In4Ga2NAs5 (C2)

In4Ga2NAs5 was derived from In4Ga2PAs5 (C2; itself made from In2GaAs3 by substitution) by replacing P by N.

How was it computed?
We optimised the atoms and lattice with plane-wave PBEsol in VASP, keeping the symmetry. For comparison we relaxed it with the machine-learned potential PET-OMat-S.

Computing times, on virtual CPUs of a shared server
Method | k-points | One run
PBEsol (VASP) | 5×5×5 | 3.6 min on 8 CPUs
PET-OMat-S | n/a | under 1 s on 1 CPU
One run is the wall time to compute the 12-atom cell from scratch, at fixed geometry with those k-points, plus any analysis of its bands, orbitals and charges, which differs between methods.

Where are the atoms?
The crystal is monoclinic (C2). Its primitive cell in fractional coordinates:
a, b, c = 9.078, 9.078, 5.752 Å; α, β, γ = 89.89°, 89.89°, 143.06°
N 0.3244 0.6756 0
Ga 0.4737 0.9513 0.791
Ga 0.0487 0.5263 0.209
As 0 0 0
As 0.6796 0.3204 0
As 0.4895 0.5105 0.5
As 0.1852 0.8148 0.5
As 0.822 0.178 0.5
In 0.1706 0.3692 0.7825
In 0.8332 0.6579 0.7289
In 0.6308 0.8294 0.2175
In 0.3421 0.1668 0.2711

Ga has 3 As at 2.46 to 2.57 and 1 N at 2.03 Å.

What does the calculation predict?
Formation energy (eV/atom): PBEsol gives −0.129, PET-OMat-S gives −0.148
Volume per atom (Å³): PBEsol gives 23.74, PET-OMat-S gives 24.88
Bulk modulus (GPa): PET-OMat-S gives 58

The tight-binding model GFN1-xTB has no result, as it failed a test of convergence.

What is known of its stability?
At 0 K, PET-OMat-S finds no imaginary vibration in a supercell of 24 atoms.